Relaxed structures: Sn2Ge3Si7

In Sn2Ge3Si7, one Sn atom in 6 (next to 4 Si) was replaced by Sb or Bi. All runs used one cell of 36 atoms, in which the atoms and the lattice relaxed.

Sn2Ge3Si7 (P3m1), relaxed in r2SCAN (VASP):
{"group": "P3m1", "cell": {"a": 3.993, "c": 19.92}, "sites": [["Ge", "1a", 0, 0, 0.8672], ["Ge", "1b", "1/3", "2/3", 0.0263], ["Ge", "1b", "1/3", "2/3", 0.1507], ["Si", "1a", 0, 0, 0.1901], ["Si", "1a", 0, 0, 0.3092], ["Si", "1a", 0, 0, 0.6464], ["Si", "1a", 0, 0, 0.9873], ["Si", "1b", "1/3", "2/3", 0.3465], ["Si", "1b", "1/3", "2/3", 0.4649], ["Si", "1b", "1/3", "2/3", 0.6826], ["Sn", "1a", 0, 0, 0.5155], ["Sn", "1b", "1/3", "2/3", 0.8132]]}

Sn2Ge3Si7 (P3m1), relaxed in PBEsol (VASP):
{"group": "P3m1", "cell": {"a": 3.986, "c": 19.874}, "sites": [["Ge", "1a", 0, 0, 0.1324], ["Ge", "1b", "1/3", "2/3", 0.8489], ["Ge", "1b", "1/3", "2/3", 0.9734], ["Si", "1a", 0, 0, 0.0122], ["Si", "1a", 0, 0, 0.3536], ["Si", "1a", 0, 0, 0.6907], ["Si", "1a", 0, 0, 0.81], ["Si", "1b", "1/3", "2/3", 0.3177], ["Si", "1b", "1/3", "2/3", 0.5355], ["Si", "1b", "1/3", "2/3", 0.654], ["Sn", "1a", 0, 0, 0.4844], ["Sn", "1b", "1/3", "2/3", 0.1873]]}

Sb substituting for Sn (next to 4 Si) in Sn2Ge3Si7 (P3m1), 1 in 6, relaxed in r2SCAN (VASP):
{"group": "P31m", "cell": {"a": 6.926, "c": 19.873}, "sites": [["Ge", "1a", 0, 0, 0.8673], ["Ge", "2b", "1/3", "2/3", 0.8668], ["Ge", "3c", 0, 0.3335, 0.0263], ["Ge", "3c", 0, 0.3337, 0.1511], ["Sb", "1a", 0, 0, 0.5153], ["Si", "1a", 0, 0, 0.1896], ["Si", "1a", 0, 0, 0.3089], ["Si", "1a", 0, 0, 0.6492], ["Si", "1a", 0, 0, 0.9877], ["Si", "2b", "1/3", "2/3", 0.19], ["Si", "2b", "1/3", "2/3", 0.3093], ["Si", "2b", "1/3", "2/3", 0.6479], ["Si", "2b", "1/3", "2/3", 0.9873], ["Si", "3c", 0, 0.3326, 0.3449], ["Si", "3c", 0, 0.3347, 0.6824], ["Si", "3c", 0, 0.3365, 0.4635], ["Sn", "2b", "1/3", "2/3", 0.5173], ["Sn", "3c", 0, 0.3327, 0.8134]]}

Sb substituting for Sn (next to 4 Si) in Sn2Ge3Si7 (P3m1), 1 in 6, relaxed in PBEsol (VASP):
{"group": "P31m", "cell": {"a": 6.91, "c": 19.828}, "sites": [["Ge", "1a", 0, 0, 0.8679], ["Ge", "2b", "1/3", "2/3", 0.8671], ["Ge", "3c", 0, 0.3337, 0.0266], ["Ge", "3c", 0, 0.3338, 0.1515], ["Sb", "1a", 0, 0, 0.5153], ["Si", "1a", 0, 0, 0.1895], ["Si", "1a", 0, 0, 0.309], ["Si", "1a", 0, 0, 0.6491], ["Si", "1a", 0, 0, 0.9884], ["Si", "2b", "1/3", "2/3", 0.1901], ["Si", "2b", "1/3", "2/3", 0.3095], ["Si", "2b", "1/3", "2/3", 0.648], ["Si", "2b", "1/3", "2/3", 0.9877], ["Si", "3c", 0, 0.3326, 0.3445], ["Si", "3c", 0, 0.3347, 0.6819], ["Si", "3c", 0, 0.337, 0.4633], ["Sn", "2b", "1/3", "2/3", 0.5175], ["Sn", "3c", 0, 0.3324, 0.8127]]}

Bi substituting for Sn (next to 4 Si) in Sn2Ge3Si7 (P3m1), 1 in 6, relaxed in r2SCAN (VASP):
{"group": "P31m", "cell": {"a": 6.932, "c": 19.975}, "sites": [["Bi", "1a", 0, 0, 0.4839], ["Ge", "1a", 0, 0, 0.133], ["Ge", "2b", "1/3", "2/3", 0.1319], ["Ge", "3c", 0, 0.6669, 0.8496], ["Ge", "3c", 0, 0.6671, 0.9738], ["Si", "1a", 0, 0, 0.0129], ["Si", "1a", 0, 0, 0.346], ["Si", "1a", 0, 0, 0.6912], ["Si", "1a", 0, 0, 0.8103], ["Si", "2b", "1/3", "2/3", 0.0122], ["Si", "2b", "1/3", "2/3", 0.3523], ["Si", "2b", "1/3", "2/3", 0.6923], ["Si", "2b", "1/3", "2/3", 0.8109], ["Si", "3c", 0, 0.6551, 0.5382], ["Si", "3c", 0, 0.6641, 0.3159], ["Si", "3c", 0, 0.6653, 0.656], ["Sn", "2b", "1/3", "2/3", 0.4831], ["Sn", "3c", 0, 0.6655, 0.1856]]}

Bi substituting for Sn (next to 4 Si) in Sn2Ge3Si7 (P3m1), 1 in 6, relaxed in PBEsol (VASP):
{"group": "P31m", "cell": {"a": 6.918, "c": 19.915}, "sites": [["Bi", "1a", 0, 0, 0.4838], ["Ge", "1a", 0, 0, 0.1328], ["Ge", "2b", "1/3", "2/3", 0.1317], ["Ge", "3c", 0, 0.6669, 0.849], ["Ge", "3c", 0, 0.6671, 0.9735], ["Si", "1a", 0, 0, 0.0125], ["Si", "1a", 0, 0, 0.3463], ["Si", "1a", 0, 0, 0.6909], ["Si", "1a", 0, 0, 0.8102], ["Si", "2b", "1/3", "2/3", 0.0117], ["Si", "2b", "1/3", "2/3", 0.3522], ["Si", "2b", "1/3", "2/3", 0.692], ["Si", "2b", "1/3", "2/3", 0.8108], ["Si", "3c", 0, 0.6548, 0.5383], ["Si", "3c", 0, 0.6639, 0.3167], ["Si", "3c", 0, 0.6656, 0.6564], ["Sn", "2b", "1/3", "2/3", 0.4827], ["Sn", "3c", 0, 0.6656, 0.1864]]}
